Relaxed structures: Gd2O2Se

Films of Gd2O2Se with (101) faces were cut to different thicknesses. Each has the bulk's composition, and bare surfaces. The in-plane lattice was held at the bulk's, and all atoms relaxed.

The (101) surface of Gd2O2Se (I4/mmm), 3.6 Å film, spin-polarized, relaxed in PBEsol (VASP):
5
Lattice="3.8228 0 0 -1.9114 6.341 0 0 0 15.5248" pbc="T T F"
O 1.911 4.409 6.718
Gd 0 5.488 7.077
Se 0 1.152 7.762
Gd 1.911 3.158 8.448
O 0 4.237 8.807

The (101) surface of Gd2O2Se (I4/mmm), 7.3 Å film, spin-polarized, relaxed in PBEsol (VASP):
10
Lattice="3.8228 0 0 -1.9114 6.341 0 0 0 19.1702" pbc="T T F"
O 1.911 5.401 6.514
Gd 1.911 0.118 6.772
Se 0 2.186 7.34
Gd 1.911 4.084 8.282
O 0 5.34 8.629
O 1.911 4.458 10.541
Gd 0 5.714 10.888
Se 0 1.271 11.83
Gd 1.911 3.339 12.399
O 0 4.397 12.656

The (101) surface of Gd2O2Se (I4/mmm), 10.9 Å film, spin-polarized, relaxed in PBEsol (VASP):
15
Lattice="3.8228 0 0 -1.9114 6.341 0 0 0 22.8156" pbc="T T F"
O 1.911 4.836 6.575
Gd 0 5.914 6.697
Se 0 1.537 7.847
Gd 1.911 3.81 8.649
O 0 4.958 8.575
Gd 1.911 0.144 10.311
O 1.911 5.252 10.43
Se 0 2.305 11.408
O 0 5.698 12.385
Gd 1.911 4.466 12.505
Gd 1.911 0.799 14.167
O 1.911 5.993 14.241
Se 0 3.072 14.969
Gd 1.911 5.036 16.118
O 0 6.114 16.241
